Relaxed structures: ScZrCu2

Films of ScZrCu2 with (110) faces were cut to different thicknesses. Each has the bulk's composition, and bare surfaces. The in-plane lattice was held at the bulk's, and all atoms relaxed.

ScZrCu2 (P4/mmm), relaxed in PBEsol (Quantum ESPRESSO):
{"group": "P4/mmm", "cell": {"a": 3.176, "c": 6.577}, "sites": [["Cu", "2g", 0, 0, 0.2566], ["Sc", "1d", 0.5, 0.5, 0.5], ["Zr", "1c", 0.5, 0.5, 0]]}

The (110) surface of ScZrCu2 (P4/mmm), 4.5 Å film, relaxed in PBEsol (Quantum ESPRESSO):
8
Lattice="6.5627 0 0 0 4.4985 0 0 0 15.2527" pbc="T T F"
Sc 3.281 0 6.353
Zr 0 0 6.491
Cu 1.693 2.249 6.832
Cu 4.869 2.249 6.832
Cu 1.693 0 8.421
Cu 4.869 0 8.421
Zr 0 2.249 8.762
Sc 3.281 2.249 8.9

The (110) surface of ScZrCu2 (P4/mmm), 6.8 Å film, relaxed in PBEsol (Quantum ESPRESSO):
12
Lattice="6.5627 0 0 0 4.4985 0 0 0 17.5055" pbc="T T F"
Sc 3.281 0 6.376
Zr 0 0 6.69
Cu 1.66 2.249 6.675
Cu 4.903 2.249 6.675
Cu 1.882 0 8.753
Cu 4.681 0 8.753
Zr 0 2.249 8.753
Sc 3.281 2.249 8.753
Zr 0 0 10.816
Cu 1.66 2.249 10.83
Cu 4.903 2.249 10.83
Sc 3.281 0 11.13

The (110) surface of ScZrCu2 (P4/mmm), 9.0 Å film, relaxed in PBEsol (Quantum ESPRESSO):
16
Lattice="6.5627 0 0 0 4.4985 0 0 0 19.7582" pbc="T T F"
Sc 3.281 0 6.297
Zr 0 0 6.622
Cu 1.613 2.249 6.753
Cu 4.95 2.249 6.753
Cu 1.836 0 8.504
Cu 4.727 0 8.504
Sc 3.281 2.249 8.799
Zr 0 2.249 8.886
Zr 0 0 10.872
Sc 3.281 0 10.959
Cu 1.836 2.249 11.255
Cu 4.727 2.249 11.255
Cu 1.613 0 13.005
Cu 4.95 0 13.005
Zr 0 2.249 13.136
Sc 3.281 2.249 13.462
